Relaxed structures: GeSc2Se2Te2

Hydrostatic pressure was applied to GeSc2Se2Te2. The atoms and the lattice relaxed at each pressure.

GeSc2Se2Te2 (I-4m2), at 1 GPa, relaxed in PBEsol (GPAW):
{"group": "I-4m2", "cell": {"a": 5.559, "c": 11.344}, "sites": [["Ge", "2a", 0, 0, 0], ["Sc", "2b", 0, 0, 0.5], ["Sc", "2d", 0, 0.5, 0.75], ["Se", "4f", 0, 0.5, 0.5098], ["Te", "4e", 0, 0, 0.2528]]}

GeSc2Se2Te2 (I-4m2), at 2 GPa, relaxed in PBEsol (GPAW):
{"group": "I-4m2", "cell": {"a": 5.532, "c": 11.28}, "sites": [["Ge", "2a", 0, 0, 0], ["Sc", "2b", 0, 0, 0.5], ["Sc", "2d", 0, 0.5, 0.75], ["Se", "4f", 0, 0.5, 0.5087], ["Te", "4e", 0, 0, 0.2525]]}

GeSc2Se2Te2 (I-4m2), at 3 GPa, relaxed in PBEsol (GPAW):
{"group": "I-4m2", "cell": {"a": 5.506, "c": 11.222}, "sites": [["Ge", "2a", 0, 0, 0], ["Sc", "2b", 0, 0, 0.5], ["Sc", "2d", 0, 0.5, 0.75], ["Se", "4f", 0, 0.5, 0.5077], ["Te", "4e", 0, 0, 0.2523]]}

GeSc2Se2Te2 (I-4m2), at 4 GPa, relaxed in PBEsol (GPAW):
{"group": "I-4m2", "cell": {"a": 5.482, "c": 11.167}, "sites": [["Ge", "2a", 0, 0, 0], ["Sc", "2b", 0, 0, 0.5], ["Sc", "2d", 0, 0.5, 0.75], ["Se", "4f", 0, 0.5, 0.5068], ["Te", "4e", 0, 0, 0.252]]}
